Relaxed structures: GaAl5As5Sb

One point defect at a time was put into GaAl5As5Sb: Al vacancy (site 5 of 5); As vacancy (site 4 of 5). The perfect cell has 48 atoms. Its lattice was held, and the atoms relaxed.

GaAl5As5Sb (Pm), relaxed in BEEF-vdW (VASP):
{"group": "Pm", "cell": {"a": 7.142, "b": 4.124, "c": 10.102, "beta": 90.1}, "sites": [["Al", "1a", 0.3326, 0, 0.6818], ["Al", "1a", 0.6818, 0, 0.3285], ["Al", "1a", 0.9976, 0, 0.9961], ["Al", "1b", 0.5021, 0.5, 0.0041], ["Al", "1b", 0.8331, 0.5, 0.6659], ["As", "1a", 0.6697, 0, 0.0827], ["As", "1a", 0.996, 0, 0.7496], ["As", "1b", 0.1638, 0.5, 0.0756], ["As", "1b", 0.5032, 0.5, 0.7569], ["As", "1b", 0.8315, 0.5, 0.4166], ["Ga", "1b", 0.1536, 0.5, 0.324], ["Sb", "1a", 0.3351, 0, 0.4183]]}

A neutral Al vacancy (site 5 of 5) in GaAl5As5Sb (Pm), 48-atom cell, relaxed in r2SCAN (our DFT code):
47
Lattice="-7.0508 -8.1432 -0.0018 -7.0508 8.1432 -0.0018 7.0483 0 -9.9668" pbc="T T T"
Al -0.015 -4.099 -9.939
Al -7.065 0 -9.929
Al -0.015 4.099 -9.939
Al 3.511 -1.991 -9.845
Al -0.049 0 -9.836
Al 3.511 1.991 -9.845
As -3.526 -2.027 -7.566
As -3.526 2.027 -7.566
As -0.011 -4.059 -7.475
As -7.095 0 -7.459
As -0.011 4.059 -7.475
As 0.038 0 -7.378
As -3.535 -6.184 -7.349
As -3.535 6.184 -7.349
Al -4.676 -4.086 -6.81
Al -4.725 0 -6.809
Al -4.676 4.086 -6.81
Al -1.188 -1.989 -6.689
Al -1.188 1.989 -6.689
Al -1.18 -6.072 -6.633
Al -1.18 6.072 -6.633
Sb 2.425 0 -4.864
Sb -4.674 -4.054 -4.165
As -1.188 -2.021 -4.176
Sb -4.692 0 -4.155
As -1.188 2.021 -4.176
Sb -4.674 4.054 -4.165
As -8.214 -2.061 -4.131
As -8.214 2.061 -4.131
Ga -5.936 -6.202 -3.365
Al -9.357 0 -3.397
Ga -5.936 6.202 -3.365
Al -2.225 -4.047 -3.218
Al -2.239 0 -3.231
Al -2.225 4.047 -3.218
Ga -5.988 -2.029 -3.139
Ga -5.988 2.029 -3.139
As -5.883 -6.145 -0.858
As -9.41 0 -0.904
As -5.883 6.145 -0.858
As -9.403 -4.113 -0.764
As -2.347 0 -0.768
As -9.403 4.113 -0.764
As -5.902 -2.027 -0.694
As -5.902 2.027 -0.694
Al -10.571 -2.028 -0.068
Al -10.571 2.028 -0.068

A neutral Al vacancy (site 5 of 5) in GaAl5As5Sb (Pm), 48-atom cell, relaxed in PBEsol (our DFT code):
47
Lattice="-7.0406 -8.1363 -0.0038 -7.0406 8.1363 -0.0038 7.0353 0 -9.9518" pbc="T T T"
Al -0.018 -4.098 -9.924
Al -7.057 0 -9.904
Al -0.018 4.098 -9.924
Al 3.504 -1.99 -9.832
Al -0.047 0 -9.817
Al 3.504 1.99 -9.832
As -0.009 -4.058 -7.46
As -3.508 -2.027 -7.547
As -3.508 2.027 -7.547
As -0.009 4.058 -7.46
As -7.091 0 -7.438
As 3.481 -1.908 -7.337
As 0.104 0 -7.342
As 3.481 1.908 -7.337
Al -4.66 -4.099 -6.807
Al -4.717 0 -6.798
Al -4.66 4.099 -6.807
Al -1.17 -1.982 -6.676
Al -1.17 1.982 -6.676
Al -1.198 -6.065 -6.634
Al -1.198 6.065 -6.634
Sb 2.416 0 -4.992
Sb -4.679 -4.076 -4.159
As -1.175 -2.016 -4.17
As -1.175 2.016 -4.17
Sb -4.679 4.076 -4.159
As -8.223 -2.055 -4.135
Sb -4.694 0 -4.149
As -8.223 2.055 -4.135
Al -9.39 0 -3.399
Ga -5.909 -6.263 -3.347
Ga -5.909 6.263 -3.347
Al -2.225 -4.04 -3.212
Al -2.237 0 -3.228
Al -2.225 4.04 -3.212
Ga -5.992 -2.035 -3.14
Ga -5.992 2.035 -3.14
As -5.874 -6.142 -0.85
As -9.392 0 -0.903
As -5.874 6.142 -0.85
As -9.393 -4.11 -0.761
As -2.342 0 -0.769
As -9.393 4.11 -0.761
As -5.895 -2.027 -0.697
As -5.895 2.027 -0.697
Al -10.553 -2.024 -0.064
Al -10.553 2.024 -0.064

A neutral Al vacancy (site 5 of 5) in GaAl5As5Sb (Pm), 48-atom cell, relaxed in BEEF-vdW (VASP):
47
Lattice="-7.1415 -8.2473 -0.0061 -7.1415 8.2473 -0.0061 7.1329 0 -10.096" pbc="T T T"
Al -0.025 -4.141 -10.06
Al -0.025 4.141 -10.06
Al 3.565 -2.029 -10
Al -7.167 0 -10.048
Al -0.042 0 -9.967
Al 3.565 2.029 -10
As -3.565 -2.054 -7.66
As -3.565 2.054 -7.66
As -0.011 -4.108 -7.567
As -7.193 0 -7.554
As -0.011 4.108 -7.567
As 3.55 -1.968 -7.488
As 0.055 0 -7.472
As 3.55 1.968 -7.488
Al -4.728 -4.154 -6.919
Al -4.788 0 -6.907
Al -4.728 4.154 -6.919
Al -1.198 -2.014 -6.769
Al -1.198 2.014 -6.769
Al -1.216 -6.147 -6.744
Al -1.216 6.147 -6.744
Sb 2.443 0 -4.912
Sb -4.739 -4.124 -4.238
As -8.352 -2.08 -4.212
As -1.208 -2.048 -4.229
Sb -4.753 0 -4.226
As -1.208 2.048 -4.229
As -8.352 2.08 -4.212
Sb -4.739 4.124 -4.238
Ga -6.009 -6.311 -3.366
Al -9.498 0 -3.423
Ga -6.009 6.311 -3.366
Al -2.261 -4.103 -3.271
Al -2.272 0 -3.281
Al -2.261 4.103 -3.271
Ga -6.082 -2.061 -3.2
Ga -6.082 2.061 -3.2
As -9.523 0 -0.903
As -5.961 -6.216 -0.826
As -9.517 -4.153 -0.794
As -2.372 0 -0.792
As -9.517 4.153 -0.794
As -5.961 6.216 -0.826
As -5.973 -2.054 -0.709
As -5.973 2.054 -0.709
Al -10.7 -2.054 -0.062
Al -10.7 2.054 -0.062

A neutral As vacancy (site 4 of 5) in GaAl5As5Sb (Pm), 48-atom cell, spin-polarized, relaxed in r2SCAN (our DFT code):
47
Lattice="-7.0508 -8.1432 -0.0018 -7.0508 8.1432 -0.0018 7.0483 0 -9.9668" pbc="T T T"
Al 0.025 -4.068 -9.944
Al 0.003 0 -9.945
Al 0.025 4.068 -9.944
Al -6.783 0 -9.565
As -3.53 -2.036 -7.556
As 3.499 -2.027 -7.552
As -3.53 2.036 -7.556
As 3.499 2.027 -7.552
As -0.055 -4.124 -7.474
As -0.057 0 -7.481
As -0.055 4.124 -7.474
Al -4.969 0 -7.173
Al -4.728 -4.055 -6.783
Al 2.302 0 -6.781
Al -4.728 4.055 -6.783
Al -1.264 -6.146 -6.611
Al -1.211 -2.043 -6.633
Al -1.211 2.043 -6.633
Al -1.264 6.146 -6.611
Sb -4.739 0 -4.378
Sb -4.718 -4.083 -4.146
As -8.232 -2.02 -4.142
As -1.199 -2.027 -4.145
Sb 2.338 0 -4.15
As -8.232 2.02 -4.142
As -1.199 2.027 -4.145
Sb -4.718 4.083 -4.146
Al -2.252 -4.068 -3.285
Ga -5.946 -1.993 -3.257
Al -9.312 0 -3.256
Al -2.28 0 -3.256
Ga -5.946 1.993 -3.257
Al -2.252 4.068 -3.285
Ga -5.997 -6.122 -3.197
Ga -5.997 6.122 -3.197
As -9.337 -4.09 -0.836
As -5.853 -2.018 -0.782
As -9.368 0 -0.81
As -5.853 2.018 -0.782
As -9.337 4.09 -0.836
As -5.858 -6.11 -0.729
As -2.154 0 -0.728
As -5.858 6.11 -0.729
Al -3.459 -1.998 -0.056
Al -3.459 1.998 -0.056
Al -10.524 -2.073 -0.049
Al -10.524 2.073 -0.049

A neutral As vacancy (site 4 of 5) in GaAl5As5Sb (Pm), 48-atom cell, spin-polarized, relaxed in PBEsol (our DFT code):
47
Lattice="-7.0406 -8.1363 -0.0038 -7.0406 8.1363 -0.0038 7.0353 0 -9.9518" pbc="T T T"
Al 0.023 -4.06 -9.928
Al -0.001 0 -9.931
Al 0.023 4.06 -9.928
Al -6.806 0 -9.512
As -0.061 -4.134 -7.461
As -3.532 -2.031 -7.536
As 3.501 -2.023 -7.546
As -0.065 0 -7.469
As -3.532 2.031 -7.536
As 3.501 2.023 -7.546
As -0.061 4.134 -7.461
Al -4.979 0 -7.157
Al -4.723 -4.058 -6.772
Al 2.297 0 -6.779
Al -4.723 4.058 -6.772
Al -1.232 -6.207 -6.638
Al -1.21 -2.049 -6.62
Al -1.21 2.049 -6.62
Al -1.232 6.207 -6.638
Sb -4.727 0 -4.384
As -8.213 -2.008 -4.162
As -8.213 2.008 -4.162
Sb -4.717 -4.087 -4.135
As -1.199 -2.026 -4.136
Sb 2.335 0 -4.146
As -1.199 2.026 -4.136
Sb -4.717 4.087 -4.135
Al -2.247 -4.076 -3.292
Ga -5.938 -1.987 -3.258
Al -9.296 0 -3.255
Ga -5.938 1.987 -3.258
Al -2.247 4.076 -3.292
Ga -5.993 -6.126 -3.181
Al -2.279 0 -3.25
Ga -5.993 6.126 -3.181
As -9.324 -4.081 -0.843
As -5.844 -2.015 -0.788
As -9.359 0 -0.808
As -5.844 2.015 -0.788
As -9.324 4.081 -0.843
As -5.861 -6.117 -0.712
As -2.141 0 -0.725
As -5.861 6.117 -0.712
Al -3.454 -1.997 -0.065
Al -3.454 1.997 -0.065
Al -10.515 -2.069 -0.046
Al -10.515 2.069 -0.046

A neutral As vacancy (site 4 of 5) in GaAl5As5Sb (Pm), 48-atom cell, spin-polarized, relaxed in BEEF-vdW (VASP):
47
Lattice="-7.1415 -8.2473 -0.0061 -7.1415 8.2473 -0.0061 7.1329 0 -10.096" pbc="T T T"
Al 0.02 -4.117 -10.075
Al -0.005 0 -10.077
Al 0.02 4.117 -10.075
Al -6.857 0 -9.667
As -3.582 -2.06 -7.662
As 3.536 -2.054 -7.656
As -3.582 2.06 -7.662
As 3.536 2.054 -7.656
As -0.06 -4.164 -7.574
As -0.063 0 -7.582
As -0.06 4.164 -7.574
Al -5.06 0 -7.301
Al -4.792 -4.106 -6.88
Al 2.327 0 -6.872
Al -4.792 4.106 -6.88
Al -1.293 -6.201 -6.697
Al -1.235 -2.063 -6.721
Al -1.235 2.063 -6.721
Al -1.293 6.201 -6.697
Sb -4.793 0 -4.466
Sb -4.775 -4.138 -4.212
As -1.228 -2.052 -4.202
As -8.345 -2.047 -4.201
Sb 2.371 0 -4.21
As -8.345 2.047 -4.201
As -1.228 2.052 -4.202
Sb -4.775 4.138 -4.212
Al -2.286 -4.12 -3.329
Ga -6.015 -2.013 -3.308
Al -9.436 0 -3.307
Al -2.318 0 -3.3
Ga -6.015 2.013 -3.308
Al -2.286 4.12 -3.329
Ga -6.078 -6.202 -3.24
Ga -6.078 6.202 -3.24
As -9.454 -4.146 -0.854
As -9.454 4.146 -0.854
As -5.926 -2.042 -0.787
As -9.489 0 -0.829
As -5.926 2.042 -0.787
As -5.93 -6.187 -0.728
As -2.173 0 -0.737
As -5.93 6.187 -0.728
Al -10.654 -2.103 -0.055
Al -3.5 -2.019 -0.06
Al -3.5 2.019 -0.06
Al -10.654 2.103 -0.055
